Relaxed structures: MgPtPdAl

In MgPtPdAl, every Al atom was replaced by Si or Sn. Each began in the structure of MgPtPdAl, and the atoms and the lattice relaxed within its symmetry.

MgPtPdAl (F-43m), relaxed in LDA (GPAW):
{"group": "F-43m", "cell": {"a": 6.116}, "sites": [["Al", "4b", 0, 0, 0.5], ["Mg", "4a", 0, 0, 0], ["Pd", "4c", 0.25, 0.25, 0.25], ["Pt", "4d", 0.25, 0.25, 0.75]]}

MgPtPdAl (F-43m), relaxed in SCAN+rVV10 (VASP):
{"group": "F-43m", "cell": {"a": 6.117}, "sites": [["Al", "4b", 0, 0, 0.5], ["Mg", "4a", 0, 0, 0], ["Pd", "4c", 0.25, 0.25, 0.25], ["Pt", "4d", 0.25, 0.25, 0.75]]}

MgPtPdAl (F-43m), relaxed in r2SCAN+SOC (our DFT code):
{"group": "F-43m", "cell": {"a": 6.182}, "sites": [["Al", "4b", 0, 0, 0.5], ["Mg", "4a", 0, 0, 0], ["Pd", "4c", 0.25, 0.25, 0.25], ["Pt", "4d", 0.25, 0.25, 0.75]]}

MgPtPdAl (F-43m), relaxed in HSE06 (our DFT code):
{"group": "F-43m", "cell": {"a": 6.192}, "sites": [["Al", "4b", 0, 0, 0.5], ["Mg", "4a", 0, 0, 0], ["Pd", "4c", 0.25, 0.25, 0.25], ["Pt", "4d", 0.25, 0.25, 0.75]]}

MgPtPdAl (F-43m), relaxed in HSEsol (our DFT code):
{"group": "F-43m", "cell": {"a": 6.146}, "sites": [["Al", "4b", 0, 0, 0.5], ["Mg", "4a", 0, 0, 0], ["Pd", "4c", 0.25, 0.25, 0.25], ["Pt", "4d", 0.25, 0.25, 0.75]]}

MgPtPdSi (F-43m), unstable to distortion according to a learned potential, relaxed in PBEsol (our DFT code):
{"group": "F-43m", "cell": {"a": 6.116}, "sites": [["Mg", "4a", 0, 0, 0], ["Pd", "4c", 0.25, 0.25, 0.25], ["Pt", "4d", 0.25, 0.25, 0.75], ["Si", "4b", 0, 0, 0.5]]}

MgPtPdSi (F-43m), unstable to distortion according to a learned potential, relaxed in LDA (GPAW):
{"group": "F-43m", "cell": {"a": 6.07}, "sites": [["Mg", "4a", 0, 0, 0], ["Pd", "4c", 0.25, 0.25, 0.25], ["Pt", "4d", 0.25, 0.25, 0.75], ["Si", "4b", 0, 0, 0.5]]}

MgPtPdSi (F-43m), unstable to distortion according to a learned potential, relaxed in SCAN+rVV10 (VASP):
{"group": "F-43m", "cell": {"a": 6.067}, "sites": [["Mg", "4a", 0, 0, 0], ["Pd", "4c", 0.25, 0.25, 0.25], ["Pt", "4d", 0.25, 0.25, 0.75], ["Si", "4b", 0, 0, 0.5]]}

MgPtPdSi (F-43m), unstable to distortion according to a learned potential, relaxed in r2SCAN+SOC (our DFT code):
{"group": "F-43m", "cell": {"a": 6.13}, "sites": [["Mg", "4a", 0, 0, 0], ["Pd", "4c", 0.25, 0.25, 0.25], ["Pt", "4d", 0.25, 0.25, 0.75], ["Si", "4b", 0, 0, 0.5]]}

MgPtPdSi (F-43m), unstable to distortion according to a learned potential, relaxed in HSE06 (our DFT code):
{"group": "F-43m", "cell": {"a": 6.133}, "sites": [["Mg", "4a", 0, 0, 0], ["Pd", "4c", 0.25, 0.25, 0.25], ["Pt", "4d", 0.25, 0.25, 0.75], ["Si", "4b", 0, 0, 0.5]]}

MgPtPdSi (F-43m), unstable to distortion according to a learned potential, relaxed in HSEsol (our DFT code):
{"group": "F-43m", "cell": {"a": 6.088}, "sites": [["Mg", "4a", 0, 0, 0], ["Pd", "4c", 0.25, 0.25, 0.25], ["Pt", "4d", 0.25, 0.25, 0.75], ["Si", "4b", 0, 0, 0.5]]}

MgPtPdSn (F-43m), relaxed in PBEsol (our DFT code):
{"group": "F-43m", "cell": {"a": 6.418}, "sites": [["Mg", "4a", 0, 0, 0], ["Pd", "4c", 0.25, 0.25, 0.25], ["Pt", "4d", 0.25, 0.25, 0.75], ["Sn", "4b", 0, 0, 0.5]]}

MgPtPdSn (F-43m), relaxed in LDA (GPAW):
{"group": "F-43m", "cell": {"a": 6.358}, "sites": [["Mg", "4a", 0, 0, 0], ["Pd", "4c", 0.25, 0.25, 0.25], ["Pt", "4d", 0.25, 0.25, 0.75], ["Sn", "4b", 0, 0, 0.5]]}

MgPtPdSn (F-43m), relaxed in SCAN+rVV10 (VASP):
{"group": "F-43m", "cell": {"a": 6.385}, "sites": [["Mg", "4a", 0, 0, 0], ["Pd", "4c", 0.25, 0.25, 0.25], ["Pt", "4d", 0.25, 0.25, 0.75], ["Sn", "4b", 0, 0, 0.5]]}

MgPtPdSn (F-43m), relaxed in r2SCAN+SOC (our DFT code):
{"group": "F-43m", "cell": {"a": 6.442}, "sites": [["Mg", "4a", 0, 0, 0], ["Pd", "4c", 0.25, 0.25, 0.25], ["Pt", "4d", 0.25, 0.25, 0.75], ["Sn", "4b", 0, 0, 0.5]]}

MgPtPdSn (F-43m), relaxed in HSE06 (our DFT code):
{"group": "F-43m", "cell": {"a": 6.447}, "sites": [["Mg", "4a", 0, 0, 0], ["Pd", "4c", 0.25, 0.25, 0.25], ["Pt", "4d", 0.25, 0.25, 0.75], ["Sn", "4b", 0, 0, 0.5]]}

MgPtPdSn (F-43m), relaxed in HSEsol (our DFT code):
{"group": "F-43m", "cell": {"a": 6.391}, "sites": [["Mg", "4a", 0, 0, 0], ["Pd", "4c", 0.25, 0.25, 0.25], ["Pt", "4d", 0.25, 0.25, 0.75], ["Sn", "4b", 0, 0, 0.5]]}

MgPtPdSn (F-43m), held on the lattice of MgPtPdAl, relaxed in r2SCAN (our DFT code):
{"group": "F-43m", "cell": {"a": 6.186}, "sites": [["Mg", "4a", 0, 0, 0], ["Pd", "4c", 0.25, 0.25, 0.25], ["Pt", "4d", 0.25, 0.25, 0.75], ["Sn", "4b", 0, 0, 0.5]]}

MgPtPdSn (F-43m), held on the lattice of MgPtPdAl, relaxed in PBEsol (our DFT code):
{"group": "F-43m", "cell": {"a": 6.169}, "sites": [["Mg", "4a", 0, 0, 0], ["Pd", "4c", 0.25, 0.25, 0.25], ["Pt", "4d", 0.25, 0.25, 0.75], ["Sn", "4b", 0, 0, 0.5]]}

MgPtPdSn (F-43m), held on the lattice of MgPtPdAl, relaxed in LDA (GPAW):
{"group": "F-43m", "cell": {"a": 6.117}, "sites": [["Mg", "4a", 0, 0, 0], ["Pd", "4c", 0.25, 0.25, 0.25], ["Pt", "4d", 0.25, 0.25, 0.75], ["Sn", "4b", 0, 0, 0.5]]}

MgPtPdSn (F-43m), held on the lattice of MgPtPdAl, relaxed in SCAN+rVV10 (VASP):
{"group": "F-43m", "cell": {"a": 6.117}, "sites": [["Mg", "4a", 0, 0, 0], ["Pd", "4c", 0.25, 0.25, 0.25], ["Pt", "4d", 0.25, 0.25, 0.75], ["Sn", "4b", 0, 0, 0.5]]}

MgPtPdSn (F-43m), held on the lattice of MgPtPdAl, relaxed in r2SCAN+SOC (our DFT code):
{"group": "F-43m", "cell": {"a": 6.182}, "sites": [["Mg", "4a", 0, 0, 0], ["Pd", "4c", 0.25, 0.25, 0.25], ["Pt", "4d", 0.25, 0.25, 0.75], ["Sn", "4b", 0, 0, 0.5]]}

MgPtPdSn (F-43m), held on the lattice of MgPtPdAl, relaxed in HSE06 (our DFT code):
{"group": "F-43m", "cell": {"a": 6.192}, "sites": [["Mg", "4a", 0, 0, 0], ["Pd", "4c", 0.25, 0.25, 0.25], ["Pt", "4d", 0.25, 0.25, 0.75], ["Sn", "4b", 0, 0, 0.5]]}

MgPtPdSn (F-43m), held on the lattice of MgPtPdAl, relaxed in HSEsol (our DFT code):
{"group": "F-43m", "cell": {"a": 6.146}, "sites": [["Mg", "4a", 0, 0, 0], ["Pd", "4c", 0.25, 0.25, 0.25], ["Pt", "4d", 0.25, 0.25, 0.75], ["Sn", "4b", 0, 0, 0.5]]}
